Crystal record: IrCuAl3 (I4mm)

This crystal was built from AgCuAl3 (I4mm; itself made from Al by substitution) by replacing Ag by Ir.

The geometry is from PBEsol (our DFT code, 420 eV cutoff) under symmetry constraints. Values from the hybrid HSE06 (our DFT code), the machine-learned potential MACE-MPA-0 and r2SCAN (VASP) follow a separate relaxation.

Computing times, on virtual CPUs of a shared AMD EPYC server
Method | k-points | One run
PBEsol (our DFT code) | 13×13×13 | 65 s on 1 CPU
r2SCAN (VASP) | 13×13×13 | not given
mBEEF (VASP) | 13×13×13 | not given
HSE06 (our DFT code) | 11×11×11 | 85 s on 8 CPUs
MACE-MPA-0 | n/a | under 1 s on 1 CPU
One run is the wall time to compute the 5-atom cell from scratch, at fixed geometry with those k-points, plus any analysis of its bands, orbitals and charges, which differs between methods.

A machine-learned potential finds that this structure, once disturbed, distorts and gains at least 38 meV per atom. HSE06 tends to make a metal's bands too wide and its moments too large, so a GGA is often nearer to measurement. The density of states is a broadened average over interpolated bands, and can be 20% or more from the value at the Fermi level itself.

The crystal is tetragonal (I4mm). Its primitive cell in POSCAR format:
IrCuAl3
1.0
0 -2.909 0
-2.909 0 0
1.4545 -1.4545 -8.2231
Al Cu Ir
3 1 1
Direct
0.0105 0.9895 0.9791
0.388 0.612 0.2239
0.2007 0.7993 0.5986
0.7942 0.2058 0.4116
0.6066 0.3934 0.7868

Property | PBEsol | HSE06 | MACE-MPA-0 | r2SCAN
Formation energy (eV/atom) | −0.402 | −0.485 | −0.401 | −0.457
Volume per atom (Å³) | 13.92 | 13.96 | 14.33 | 13.87
Bulk modulus (GPa) | n/a | 142 | n/a | n/a
Density of states at E_F (states/eV per atom) | 0.35 | 0.26 | n/a | 0.30
Shear modulus (GPa) | n/a | 40 | n/a | n/a
Debye temperature from elasticity (K) | n/a | 313 | n/a | n/a
Highest phonon at Γ (cm⁻¹) | 367 | 376 | 321 | n/a

It has no band gap in PBEsol. It has none in HSE06 either.

At 0 K, PBEsol finds it unstable against strain.